Relaxed structures: TaNbN2

In TaNbN2, every Nb atom was replaced by Zr or Mo. Each began in the structure of TaNbN2, and the atoms and the lattice relaxed within its symmetry.

TaNbN2 (Pmma), relaxed in r2SCAN (our DFT code):
{"group": "Pmma", "cell": {"a": 5.601, "b": 2.959, "c": 5.127}, "sites": [["N", "2a", 0, 0, 0], ["N", "2d", 0, 0.5, 0.5], ["Nb", "2f", 0.25, 0.5, 0.8345], ["Ta", "2e", 0.25, 0, 0.3317]]}

TaNbN2 (Pmma), relaxed in TM (VASP):
{"group": "Pmma", "cell": {"a": 5.58, "b": 2.962, "c": 5.131}, "sites": [["N", "2a", 0, 0, 0], ["N", "2d", 0, 0.5, 0.5], ["Nb", "2f", 0.25, 0.5, 0.8345], ["Ta", "2e", 0.25, 0, 0.3317]]}

TaNbN2 (Pmma), relaxed in HSE06 (our DFT code):
{"group": "Pmma", "cell": {"a": 5.573, "b": 2.946, "c": 5.101}, "sites": [["N", "2a", 0, 0, 0], ["N", "2d", 0, 0.5, 0.5], ["Nb", "2f", 0.25, 0.5, 0.8346], ["Ta", "2e", 0.25, 0, 0.3317]]}

TaNbN2 (Pmma), relaxed in HSEsol+SOC (our DFT code):
{"group": "Pmma", "cell": {"a": 5.536, "b": 2.931, "c": 5.075}, "sites": [["N", "2a", 0, 0, 0], ["N", "2d", 0, 0.5, 0.5], ["Nb", "2f", 0.25, 0.5, 0.8346], ["Ta", "2e", 0.25, 0, 0.3319]]}

ZrTaN2 (Pmma), relaxed in PBEsol (our DFT code):
{"group": "Pmma", "cell": {"a": 5.487, "b": 3.045, "c": 5.286}, "sites": [["N", "2a", 0, 0, 0], ["N", "2d", 0, 0.5, 0.5], ["Ta", "2e", 0.25, 0, 0.3302], ["Zr", "2f", 0.25, 0.5, 0.8323]]}

ZrTaN2 (Pmma), relaxed in TM (VASP):
{"group": "Pmma", "cell": {"a": 5.526, "b": 3.06, "c": 5.314}, "sites": [["N", "2a", 0, 0, 0], ["N", "2d", 0, 0.5, 0.5], ["Ta", "2e", 0.25, 0, 0.3303], ["Zr", "2f", 0.25, 0.5, 0.8323]]}

ZrTaN2 (Pmma), relaxed in HSE06 (our DFT code):
{"group": "Pmma", "cell": {"a": 5.498, "b": 3.052, "c": 5.296}, "sites": [["N", "2a", 0, 0, 0], ["N", "2d", 0, 0.5, 0.5], ["Ta", "2e", 0.25, 0, 0.3314], ["Zr", "2f", 0.25, 0.5, 0.8334]]}

ZrTaN2 (Pmma), relaxed in HSEsol+SOC (our DFT code):
{"group": "Pmma", "cell": {"a": 5.464, "b": 3.034, "c": 5.266}, "sites": [["N", "2a", 0, 0, 0], ["N", "2d", 0, 0.5, 0.5], ["Ta", "2e", 0.25, 0, 0.3314], ["Zr", "2f", 0.25, 0.5, 0.8333]]}

TaMoN2 (Pmma), relaxed in PBEsol (our DFT code):
{"group": "Pmma", "cell": {"a": 5.48, "b": 2.927, "c": 5.062}, "sites": [["Mo", "2f", 0.25, 0.5, 0.8361], ["N", "2a", 0, 0, 0], ["N", "2d", 0, 0.5, 0.5], ["Ta", "2e", 0.25, 0, 0.3315]]}

TaMoN2 (Pmma), relaxed in TM (VASP):
{"group": "Pmma", "cell": {"a": 5.535, "b": 2.941, "c": 5.08}, "sites": [["Mo", "2f", 0.25, 0.5, 0.8363], ["N", "2a", 0, 0, 0], ["N", "2d", 0, 0.5, 0.5], ["Ta", "2e", 0.25, 0, 0.3313]]}

TaMoN2 (Pmma), relaxed in HSE06 (our DFT code):
{"group": "Pmma", "cell": {"a": 5.515, "b": 2.924, "c": 5.037}, "sites": [["Mo", "2f", 0.25, 0.5, 0.8364], ["N", "2a", 0, 0, 0], ["N", "2d", 0, 0.5, 0.5], ["Ta", "2e", 0.25, 0, 0.3311]]}

TaMoN2 (Pmma), relaxed in HSEsol+SOC (our DFT code):
{"group": "Pmma", "cell": {"a": 5.478, "b": 2.909, "c": 5.011}, "sites": [["Mo", "2f", 0.25, 0.5, 0.8361], ["N", "2a", 0, 0, 0], ["N", "2d", 0, 0.5, 0.5], ["Ta", "2e", 0.25, 0, 0.3314]]}

ZrTaN2 (Pmma), held on the lattice of TaNbN2, relaxed in r2SCAN (our DFT code):
{"group": "Pmma", "cell": {"a": 5.602, "b": 2.959, "c": 5.127}, "sites": [["N", "2a", 0, 0, 0], ["N", "2d", 0, 0.5, 0.5], ["Ta", "2e", 0.25, 0, 0.331], ["Zr", "2f", 0.25, 0.5, 0.833]]}

ZrTaN2 (Pmma), held on the lattice of TaNbN2, relaxed in PBEsol (our DFT code):
{"group": "Pmma", "cell": {"a": 5.534, "b": 2.951, "c": 5.112}, "sites": [["N", "2a", 0, 0, 0], ["N", "2d", 0, 0.5, 0.5], ["Ta", "2e", 0.25, 0, 0.3309], ["Zr", "2f", 0.25, 0.5, 0.8331]]}

ZrTaN2 (Pmma), held on the lattice of TaNbN2, relaxed in TM (VASP):
{"group": "Pmma", "cell": {"a": 5.58, "b": 2.962, "c": 5.131}, "sites": [["N", "2a", 0, 0, 0], ["N", "2d", 0, 0.5, 0.5], ["Ta", "2e", 0.25, 0, 0.3309], ["Zr", "2f", 0.25, 0.5, 0.833]]}

ZrTaN2 (Pmma), held on the lattice of TaNbN2, relaxed in HSE06 (our DFT code):
{"group": "Pmma", "cell": {"a": 5.572, "b": 2.946, "c": 5.102}, "sites": [["N", "2a", 0, 0, 0], ["N", "2d", 0, 0.5, 0.5], ["Ta", "2e", 0.25, 0, 0.3306], ["Zr", "2f", 0.25, 0.5, 0.833]]}

ZrTaN2 (Pmma), held on the lattice of TaNbN2, relaxed in HSEsol+SOC (our DFT code):
{"group": "Pmma", "cell": {"a": 5.536, "b": 2.931, "c": 5.075}, "sites": [["N", "2a", 0, 0, 0], ["N", "2d", 0, 0.5, 0.5], ["Ta", "2e", 0.25, 0, 0.3308], ["Zr", "2f", 0.25, 0.5, 0.8331]]}
